Relaxed structures from a DFT study of B on Ge's site in GeSe (Pnma)

They can include metastable forms and reference structures, such as a clean host or a free molecule. Learned potentials proposed many of the starting structures, and made any amorphous part.

A periodic cell (BGe23Se24, charge -1), relaxed in r2SCAN+rVV10 with forces of up to 0.14 eV/Å left:
48
Lattice="0 -3.7969 -9.0978 0 -11.3908 0 -10.9665 0 -4.5489" pbc="T T T"
Ge -10.106 -10.471 -13.017
B -9.233 -14.142 -12.794
Se -9.32 -4.469 -11.608
Se -9.215 -12.463 -11.467
Se -9.442 -8.388 -11.433
Ge -6.972 -8.412 -10.883
Ge -6.667 -12.237 -10.783
Ge -6.822 -4.654 -10.828
Ge -1.393 -4.994 -9.566
Se -7.215 -10.325 -9.18
Se -7.284 -6.532 -9.176
Se -3.699 -12.384 -9.119
Se -3.795 -8.651 -9.072
Se -7.073 -2.784 -9.114
Se -3.888 -4.836 -9.041
Ge -9.684 -10.444 -8.58
Ge -9.573 -2.787 -8.649
Ge -9.816 -6.548 -8.548
Ge -4.143 -10.6 -7.472
Ge -4.187 -2.789 -7.465
Ge -4.186 -6.754 -7.392
Se -9.272 -12.316 -6.917
Se -9.39 -8.532 -6.883
Se -9.355 -4.654 -6.894
Se -1.645 -2.845 -6.876
Se -1.604 -10.483 -6.76
Se -1.717 -6.712 -6.729
Ge -6.879 -4.741 -6.264
Ge -6.838 -12.227 -6.228
Ge -6.92 -8.417 -6.179
Ge -1.283 -12.404 -5.109
Ge -1.27 -8.583 -5.071
Ge -1.405 -4.787 -5.088
Se -7.434 -6.564 -4.579
Se -3.883 -4.779 -4.596
Se -7.17 -2.784 -4.618
Se -7.344 -10.343 -4.537
Se -3.742 -12.324 -4.435
Se -3.711 -8.672 -4.392
Ge -9.667 -2.737 -4.088
Ge -4.171 -2.906 -2.878
Ge -4.003 -6.674 -2.82
Ge -3.867 -10.463 -2.604
Se -1.588 -6.708 -2.286
Se -1.702 -2.955 -2.247
Se -1.366 -10.62 -1.997
Ge -1.325 -4.898 -0.651
Ge -0.008 -9.362 -0.046

A periodic cell (BGe47Se48, charge -1), relaxed in r2SCAN+rVV10:
96
Lattice="-10.9665 0 9.0978 10.9665 0 9.0978 0 11.3908 9.0978" pbc="T T T"
Ge -1.337 2.853 3.87
Se 3.897 0.927 4.555
Ge 1.387 0.975 5.145
Ge 1.365 4.688 5.129
Ge -4.104 0.965 6.231
Se 1.633 6.619 6.787
Se -1.609 0.958 6.857
Se 1.7 2.843 6.852
Se -1.637 4.692 6.851
Ge 4.286 2.853 7.497
Ge -1.377 2.826 8.573
Ge -1.373 6.557 8.571
Se 7.071 2.864 9.02
Se 3.851 0.929 9.14
Se -7.306 0.99 9.098
Se 3.86 4.796 9.112
Se -3.876 2.818 9.189
Se -3.866 6.589 9.186
Ge 1.352 8.631 9.533
Ge 1.342 4.791 9.634
Ge 1.336 0.959 9.651
B -9.248 1.042 9.882
Ge 6.763 1.03 10.68
Ge 6.79 4.697 10.694
Ge -4.105 0.926 10.901
Ge -4.115 4.714 10.907
Ge -4.102 8.537 10.863
Se 1.58 10.717 11.098
Se 9.314 1 11.215
Se -9.253 2.694 11.278
Se 1.612 2.875 11.333
Se 1.601 6.739 11.306
Se -1.606 8.519 11.403
Se -1.616 0.937 11.475
Se -1.623 4.731 11.507
Ge 4.107 2.887 11.917
Ge -6.85 6.621 11.917
Ge 4.099 6.662 11.909
Ge 4.097 10.502 11.872
Ge -6.747 2.818 11.972
Ge -1.314 10.505 12.961
Ge -1.354 2.837 13.202
Ge -1.404 6.629 13.238
Se 3.855 0.966 13.606
Se 7.123 2.841 13.616
Se -7.102 4.721 13.628
Se 3.784 4.774 13.626
Se 7.077 6.607 13.649
Se -7.096 8.542 13.613
Se 3.818 8.61 13.565
Se -3.825 10.5 13.607
Se -3.906 6.68 13.672
Se -3.816 2.815 13.827
Ge 1.343 0.9 14.155
Ge 1.236 4.801 14.224
Ge 1.34 8.595 14.197
Ge 6.83 4.71 15.334
Ge -4.11 8.615 15.329
Ge 6.84 8.49 15.391
Ge -3.966 4.784 15.482
Ge -3.897 0.973 15.617
Se 1.623 2.822 15.884
Se -1.521 4.798 15.874
Se 1.628 6.693 15.891
Se -1.615 8.623 15.904
Se 1.635 10.451 15.938
Se 9.33 8.406 15.951
Se -1.371 0.787 16.086
Ge 4.114 2.853 16.509
Ge -6.817 6.644 16.454
Ge 4.142 6.647 16.487
Ge 4.141 10.425 16.52
Ge -6.878 10.485 16.464
Ge -1.317 6.625 17.534
Ge 9.589 10.251 17.699
Ge -1.373 10.455 17.652
Ge -0.018 2.077 18.014
Se -7.099 8.566 18.138
Se 3.809 4.748 18.167
Se -3.839 6.664 18.165
Se 3.841 8.519 18.21
Se 7.071 10.39 18.182
Se -3.875 10.46 18.254
Ge 1.264 4.716 18.755
Ge 1.318 8.515 18.784
Ge -4.106 8.513 19.915
Se -1.63 4.745 20.41
Se 1.598 6.617 20.504
Se -1.622 8.535 20.52
Se 1.611 10.44 20.46
Ge 4.131 10.45 21.001
Ge -1.378 6.585 22.166
Ge -1.338 10.405 22.263
Se -3.816 10.456 22.898
Ge 1.366 8.51 23.262
Se 1.623 10.411 24.969

A periodic cell (BGe23Se24, charge +1), relaxed in r2SCAN+rVV10:
48
Lattice="0 -3.7969 -9.0978 0 -11.3908 0 -10.9665 0 -4.5489" pbc="T T T"
Ge -9.66 -6.665 -12.999
Se -9.313 -12.514 -12.055
Se -9.271 -8.65 -11.455
Se -9.32 -4.881 -11.206
Ge -6.876 -12.372 -10.912
Ge -6.799 -8.604 -10.775
Ge -6.79 -4.837 -10.707
Ge -1.408 -12.345 -9.58
Ge -1.337 -8.574 -9.649
Ge -1.386 -4.775 -9.552
Se -7.297 -10.539 -9.181
Se -7.206 -2.8 -9.203
Ge -9.632 -6.408 -9.096
Se -3.873 -12.394 -9.022
Se -3.802 -8.61 -9.032
Se -7.118 -6.781 -9.001
Se -3.875 -4.821 -8.988
Ge -9.694 -2.797 -8.653
Ge -9.701 -10.455 -8.34
Ge -4.141 -6.747 -7.359
Ge -4.133 -10.513 -7.348
Ge -4.198 -2.9 -7.314
Se -9.376 -4.753 -7.114
Se -9.381 -12.417 -6.835
Se -1.673 -10.465 -6.723
Se -1.705 -6.703 -6.7
Se -1.718 -2.863 -6.726
Ge -6.897 -12.394 -6.414
Se -9.279 -8.741 -6.406
Ge -6.869 -4.632 -6.403
Ge -6.382 -8.423 -6.14
Ge -1.384 -4.754 -5.056
Ge -1.401 -12.358 -5.039
Ge -1.408 -8.586 -5.009
B -8.7 -9.48 -4.67
Se -7.031 -6.486 -4.654
Se -7.217 -2.824 -4.647
Se -3.866 -12.383 -4.455
Se -7.12 -10.581 -4.538
Se -3.918 -8.61 -4.451
Se -3.819 -4.792 -4.473
Ge -9.561 -6.484 -4.269
Ge -4.188 -6.672 -2.773
Ge -4.197 -2.916 -2.788
Ge -4.191 -10.525 -2.74
Se -1.708 -6.692 -2.211
Se -1.716 -2.851 -2.17
Se -1.73 -10.477 -2.146

A periodic cell (BGe23Se24, charge +1), relaxed in r2SCAN+rVV10 with forces of up to 0.10 eV/Å left:
48
Lattice="0 -3.7969 -9.0978 0 -11.3908 0 -10.9665 0 -4.5489" pbc="T T T"
Ge -9.947 -10.509 -13.042
Ge -10.055 -6.597 -13.018
Se -9.195 -12.43 -11.354
Se -9.408 -8.536 -11.445
Se -9.213 -4.57 -11.405
Ge -6.66 -12.193 -10.952
Ge -6.842 -8.479 -11.046
Ge -6.7 -4.806 -10.97
B -10.007 -2.823 -10.684
Se -7.024 -10.342 -9.271
Se -7.022 -6.648 -9.275
Se -6.857 -2.829 -9.294
Se -3.813 -4.817 -9.06
Se -3.789 -12.374 -8.988
Se -3.671 -8.597 -9.022
Ge -9.528 -10.416 -8.849
Ge -9.531 -6.686 -8.824
Ge -9.234 -2.814 -8.652
Ge -4.758 -2.889 -7.601
Ge -4.072 -6.701 -7.362
Ge -4.084 -10.486 -7.33
Se -9.251 -12.325 -7.122
Se -9.31 -8.562 -7.062
Se -9.364 -4.703 -7.119
Se -1.622 -10.485 -6.696
Se -1.581 -6.628 -6.742
Se -1.053 -2.806 -6.411
Ge -6.791 -12.311 -6.269
Ge -6.857 -8.492 -6.335
Ge -6.983 -4.676 -6.134
Ge -1.332 -8.559 -5.045
Ge -1.287 -4.869 -4.893
Ge -1.337 -12.17 -4.79
Se -3.838 -12.506 -4.697
Se -7.171 -10.424 -4.74
Se -3.865 -8.507 -4.66
Se -7.445 -6.642 -4.591
Se -3.812 -4.763 -4.56
Se -7.461 -2.742 -4.574
Ge -4.64 -10.521 -3.25
Ge -4.149 -6.704 -2.896
Ge -4.146 -2.889 -2.867
Se -1.946 -10.465 -2.327
Se -1.667 -2.849 -2.265
Se -1.672 -6.728 -2.198
Ge -1.314 -8.712 -0.636
Ge -1.278 -4.768 -0.619
Ge -1.393 -0.849 -0.643

A periodic cell (BGe23Se24, net moment 1 μB), relaxed in r2SCAN+rVV10 with forces of up to 0.12 eV/Å left:
48
Lattice="0 -3.7969 -9.0978 0 -11.3908 0 -10.9665 0 -4.5489" pbc="T T T"
Se -9.324 -8.545 -11.604
Se -9.274 -12.417 -11.38
Se -9.23 -4.633 -11.382
Ge -6.819 -8.496 -10.988
Ge -6.79 -12.318 -10.947
Ge -6.717 -4.802 -10.882
B -9.992 -2.817 -10.819
Ge -1.384 -4.637 -9.67
Ge -1.304 -8.552 -9.614
Se -7.063 -10.397 -9.292
Se -7.066 -6.672 -9.206
Se -6.957 -2.873 -9.205
Se -3.839 -12.374 -8.987
Se -3.726 -8.575 -8.984
Se -3.818 -4.811 -9.018
Ge -9.53 -10.467 -8.738
Ge -9.403 -2.966 -8.625
Ge -9.543 -6.728 -8.548
Ge -4.804 -2.88 -7.591
Ge -4.1 -10.486 -7.309
Ge -4.07 -6.688 -7.296
Se -9.228 -12.371 -7.078
Se -9.211 -8.638 -6.904
Se -1.624 -10.471 -6.718
Se -1.57 -6.635 -6.715
Se -9.295 -4.885 -6.744
Se -1.073 -2.853 -6.464
Ge -6.762 -12.3 -6.305
Ge -6.693 -8.605 -6.293
Ge -6.816 -4.757 -6.146
Ge -1.31 -8.568 -5.047
Ge -1.277 -12.19 -4.857
Ge -1.231 -4.872 -4.894
Se -3.771 -12.51 -4.682
Se -7.094 -10.478 -4.678
Se -3.832 -8.541 -4.609
Se -7.237 -2.767 -4.591
Se -7.082 -6.712 -4.531
Se -3.75 -4.767 -4.503
Ge -9.6 -6.595 -4.342
Ge -9.753 -2.794 -4.074
Ge -4.574 -10.559 -3.178
Ge -4.147 -6.716 -2.856
Ge -4.123 -2.877 -2.833
Se -1.91 -10.464 -2.271
Se -1.658 -2.849 -2.189
Se -1.667 -6.707 -2.141
Ge -1.355 -8.691 -0.565

A periodic cell (BGe23Se24, charge +1), relaxed in HSE06:
48
Lattice="0 -3.7969 -9.0978 0 -11.3908 0 -10.9665 0 -4.5489" pbc="T T T"
B -8.664 -14.203 -12.508
Se -9.24 -12.534 -11.647
Se -9.305 -8.491 -11.561
Se -9.21 -4.479 -11.603
Ge -6.871 -8.497 -10.847
Ge -6.752 -12.29 -10.726
Ge -6.681 -4.698 -10.682
Ge -1.404 -12.348 -9.593
Ge -1.387 -8.56 -9.596
Ge -1.429 -4.787 -9.576
Se -7.296 -10.382 -9.162
Se -7.189 -6.625 -9.118
Se -7.169 -2.797 -9.07
Se -3.872 -12.374 -9.028
Se -3.838 -8.597 -9.035
Se -3.907 -4.786 -9.041
Ge -9.691 -6.617 -8.556
Ge -9.756 -10.428 -8.526
Ge -9.691 -2.835 -8.547
Ge -4.167 -6.709 -7.365
Ge -4.138 -10.488 -7.336
Ge -4.198 -2.891 -7.341
Se -9.334 -12.334 -6.871
Se -9.401 -8.51 -6.868
Se -9.33 -4.727 -6.859
Se -1.663 -10.478 -6.765
Se -1.705 -6.66 -6.766
Se -1.737 -2.867 -6.794
Ge -6.862 -12.36 -6.374
Ge -6.903 -8.415 -6.373
Ge -6.83 -4.694 -6.356
Ge -1.369 -12.39 -5.104
Ge -1.346 -8.563 -5.101
Ge -1.396 -4.744 -5.106
Se -7.216 -10.4 -4.701
Se -7.137 -6.589 -4.658
Se -7.125 -2.816 -4.662
Se -3.814 -12.377 -4.486
Se -3.8 -8.589 -4.501
Se -3.835 -4.804 -4.483
Ge -9.59 -6.621 -4.181
Ge -9.579 -2.77 -4.164
Ge -4.111 -10.482 -2.816
Ge -4.133 -6.71 -2.809
Ge -4.151 -2.903 -2.821
Se -1.684 -10.482 -2.17
Se -1.684 -6.658 -2.189
Se -1.707 -2.875 -2.181

A periodic cell (BGe23Se24, net moment 1 μB), relaxed in HSE06:
48
Lattice="0 -3.7969 -9.0978 0 -11.3908 0 -10.9665 0 -4.5489" pbc="T T T"
B -8.561 -14.216 -12.486
Se -9.311 -4.483 -11.672
Se -9.207 -12.528 -11.64
Se -9.282 -8.502 -11.551
Ge -6.858 -8.489 -10.8
Ge -6.899 -4.594 -10.812
Ge -6.83 -12.342 -10.742
Ge -1.385 -12.36 -9.59
Ge -1.387 -8.57 -9.582
Ge -1.414 -4.778 -9.573
Se -7.283 -10.388 -9.131
Se -7.155 -6.603 -9.108
Se -3.88 -4.794 -9.051
Se -3.85 -12.38 -9.016
Se -3.848 -8.599 -9.028
Se -7.266 -2.799 -9.05
Ge -9.63 -6.619 -8.59
Ge -9.736 -10.427 -8.529
Ge -9.736 -2.815 -8.478
Ge -4.181 -6.701 -7.367
Ge -4.134 -10.497 -7.329
Ge -4.185 -2.909 -7.347
Se -9.424 -8.506 -6.88
Se -9.35 -12.294 -6.822
Se -1.654 -10.481 -6.755
Se -1.696 -6.662 -6.775
Se -9.348 -4.75 -6.844
Se -1.72 -2.865 -6.779
Ge -6.928 -8.454 -6.484
Ge -6.85 -4.69 -6.357
Ge -6.869 -12.295 -6.349
Ge -1.362 -12.387 -5.084
Ge -1.308 -8.552 -5.108
Ge -1.371 -4.753 -5.108
Se -7.074 -10.367 -4.655
Se -7.122 -6.623 -4.71
Se -7.132 -2.801 -4.652
Se -3.814 -12.393 -4.493
Se -3.756 -8.585 -4.5
Se -3.813 -4.799 -4.481
Ge -9.555 -6.65 -4.165
Ge -9.587 -2.803 -4.18
Ge -4.155 -10.486 -2.828
Ge -4.138 -6.714 -2.815
Ge -4.154 -2.908 -2.815
Se -1.704 -10.477 -2.171
Se -1.688 -6.663 -2.177
Se -1.701 -2.884 -2.168

A periodic cell (BGe23Se24, charge -1), relaxed in HSE06:
48
Lattice="0 -3.7969 -9.0978 0 -11.3908 0 -10.9665 0 -4.5489" pbc="T T T"
B -8.256 -14.28 -12.31
Se -9.462 -4.496 -11.761
Se -9.177 -12.564 -11.644
Se -9.233 -8.528 -11.528
Ge -6.996 -4.168 -11.069
Ge -6.872 -12.452 -10.719
Ge -6.836 -8.457 -10.67
Ge -1.442 -12.429 -9.651
Ge -1.402 -8.614 -9.638
Ge -1.436 -4.818 -9.629
Se -7.263 -10.409 -9.086
Se -3.884 -4.849 -9.061
Se -3.89 -12.429 -9.028
Se -3.86 -8.655 -9.042
Se -7.122 -6.629 -8.971
Se -7.325 -2.8 -8.959
Ge -9.592 -6.625 -8.662
Ge -9.719 -10.444 -8.588
Ge -9.798 -2.808 -8.476
Ge -4.181 -6.754 -7.38
Ge -4.215 -2.973 -7.367
Ge -4.163 -10.548 -7.335
Se -9.514 -8.519 -6.934
Se -9.437 -4.77 -6.874
Se -9.439 -12.283 -6.829
Se -1.673 -10.531 -6.77
Se -1.7 -6.71 -6.79
Se -1.745 -2.907 -6.781
Ge -6.991 -8.39 -6.745
Ge -6.945 -12.273 -6.4
Ge -6.936 -4.657 -6.405
Ge -1.406 -12.428 -5.084
Ge -1.319 -8.607 -5.115
Ge -1.384 -4.795 -5.114
Se -7.093 -10.32 -4.846
Se -7.111 -6.646 -4.82
Se -7.182 -2.774 -4.681
Se -3.874 -12.455 -4.565
Se -3.79 -8.616 -4.567
Se -3.851 -4.842 -4.52
Ge -9.495 -6.689 -4.153
Ge -9.612 -2.813 -4.145
Ge -4.293 -10.529 -2.959
Ge -4.211 -6.758 -2.866
Ge -4.251 -2.955 -2.854
Se -1.834 -10.528 -2.23
Se -1.76 -6.718 -2.215
Se -1.771 -2.926 -2.214

A periodic cell (BGe23Se24, charge +1), relaxed in DD-RSH-CAM:
48
Lattice="0 -3.7969 -9.0978 0 -11.3908 0 -10.9665 0 -4.5489" pbc="T T T"
B -8.665 -14.203 -12.511
Se -9.24 -12.534 -11.648
Se -9.307 -8.491 -11.56
Se -9.21 -4.48 -11.603
Ge -6.863 -8.496 -10.847
Ge -6.74 -12.288 -10.726
Ge -6.667 -4.7 -10.68
Ge -1.393 -12.346 -9.591
Ge -1.377 -8.559 -9.595
Ge -1.419 -4.789 -9.574
Se -7.302 -10.382 -9.16
Se -7.19 -6.627 -9.113
Se -7.171 -2.797 -9.068
Se -3.872 -12.374 -9.03
Se -3.838 -8.599 -9.038
Se -3.907 -4.787 -9.044
Ge -9.702 -6.619 -8.554
Ge -9.772 -10.429 -8.524
Ge -9.705 -2.834 -8.547
Ge -4.178 -6.711 -7.365
Ge -4.146 -10.489 -7.333
Ge -4.208 -2.892 -7.341
Se -9.336 -12.334 -6.867
Se -9.404 -8.512 -6.862
Se -9.331 -4.727 -6.854
Se -1.658 -10.478 -6.768
Se -1.704 -6.659 -6.77
Se -1.737 -2.867 -6.799
Ge -6.852 -12.358 -6.377
Ge -6.894 -8.414 -6.376
Ge -6.821 -4.692 -6.355
Ge -1.356 -12.39 -5.105
Ge -1.332 -8.562 -5.101
Ge -1.385 -4.744 -5.106
Se -7.208 -10.399 -4.699
Se -7.138 -6.588 -4.655
Se -7.127 -2.813 -4.659
Se -3.813 -12.377 -4.489
Se -3.798 -8.591 -4.504
Se -3.835 -4.804 -4.485
Ge -9.6 -6.622 -4.183
Ge -9.59 -2.768 -4.166
Ge -4.121 -10.483 -2.815
Ge -4.143 -6.711 -2.809
Ge -4.163 -2.904 -2.821
Se -1.684 -10.482 -2.171
Se -1.684 -6.657 -2.192
Se -1.708 -2.874 -2.183

A periodic cell (BGe23Se24, net moment 1 μB), relaxed in DD-RSH-CAM:
48
Lattice="0 -3.7969 -9.0978 0 -11.3908 0 -10.9665 0 -4.5489" pbc="T T T"
B -8.566 -14.214 -12.485
Se -9.31 -4.482 -11.67
Se -9.212 -12.526 -11.639
Se -9.284 -8.5 -11.549
Ge -6.849 -8.489 -10.803
Ge -6.883 -4.596 -10.811
Ge -6.819 -12.343 -10.742
Ge -1.376 -12.358 -9.588
Ge -1.379 -8.568 -9.581
Ge -1.404 -4.779 -9.57
Se -7.287 -10.388 -9.13
Se -7.155 -6.601 -9.106
Se -3.882 -4.796 -9.056
Se -3.85 -12.38 -9.019
Se -3.85 -8.6 -9.033
Se -7.267 -2.799 -9.045
Ge -9.642 -6.619 -8.589
Ge -9.751 -10.427 -8.527
Ge -9.75 -2.817 -8.476
Ge -4.193 -6.703 -7.367
Ge -4.141 -10.497 -7.327
Ge -4.194 -2.91 -7.347
Se -9.424 -8.506 -6.876
Se -9.35 -12.295 -6.818
Se -1.649 -10.482 -6.758
Se -1.695 -6.661 -6.779
Se -9.35 -4.75 -6.839
Se -1.718 -2.864 -6.782
Ge -6.917 -8.449 -6.488
Ge -6.859 -12.295 -6.351
Ge -6.841 -4.689 -6.357
Ge -1.351 -12.388 -5.082
Ge -1.294 -8.552 -5.109
Ge -1.361 -4.752 -5.107
Se -7.123 -6.624 -4.706
Se -7.075 -10.366 -4.649
Se -7.133 -2.8 -4.647
Se -3.814 -12.394 -4.496
Se -3.752 -8.587 -4.502
Se -3.814 -4.801 -4.485
Ge -9.567 -6.648 -4.168
Ge -9.599 -2.802 -4.183
Ge -4.163 -10.488 -2.826
Ge -4.148 -6.715 -2.815
Ge -4.164 -2.911 -2.816
Se -1.702 -10.478 -2.172
Se -1.688 -6.662 -2.179
Se -1.701 -2.883 -2.172

A periodic cell (BGe23Se24, charge -1), relaxed in DD-RSH-CAM:
48
Lattice="0 -3.7969 -9.0978 0 -11.3908 0 -10.9665 0 -4.5489" pbc="T T T"
B -8.262 -14.276 -12.312
Se -9.471 -4.491 -11.756
Se -9.192 -12.565 -11.637
Se -9.236 -8.534 -11.519
Ge -6.993 -4.176 -11.063
Ge -6.871 -12.455 -10.726
Ge -6.818 -8.453 -10.69
Ge -1.431 -12.435 -9.645
Ge -1.392 -8.615 -9.638
Ge -1.432 -4.813 -9.636
Se -7.26 -10.398 -9.095
Se -3.88 -4.852 -9.055
Se -3.889 -12.426 -9.033
Se -3.857 -8.665 -9.037
Se -7.125 -6.628 -8.982
Se -7.338 -2.802 -8.96
Ge -9.605 -6.616 -8.654
Ge -9.723 -10.446 -8.58
Ge -9.819 -2.809 -8.475
Ge -4.188 -6.761 -7.371
Ge -4.221 -2.97 -7.364
Ge -4.166 -10.556 -7.322
Se -9.518 -8.514 -6.936
Se -9.438 -4.763 -6.861
Se -9.444 -12.293 -6.818
Se -1.659 -10.526 -6.778
Ge -6.987 -8.383 -6.75
Se -1.691 -6.707 -6.802
Se -1.739 -2.918 -6.78
Ge -6.936 -12.264 -6.41
Ge -6.92 -4.652 -6.414
Ge -1.395 -12.428 -5.088
Ge -1.31 -8.602 -5.116
Ge -1.37 -4.803 -5.108
Se -7.089 -10.318 -4.84
Se -7.105 -6.637 -4.821
Se -7.184 -2.766 -4.686
Se -3.873 -12.463 -4.567
Se -3.788 -8.622 -4.567
Se -3.847 -4.833 -4.519
Ge -9.5 -6.693 -4.159
Ge -9.617 -2.815 -4.137
Ge -4.315 -10.537 -2.961
Ge -4.215 -6.758 -2.871
Ge -4.268 -2.955 -2.847
Se -1.839 -10.524 -2.237
Se -1.756 -6.723 -2.213
Se -1.77 -2.927 -2.219
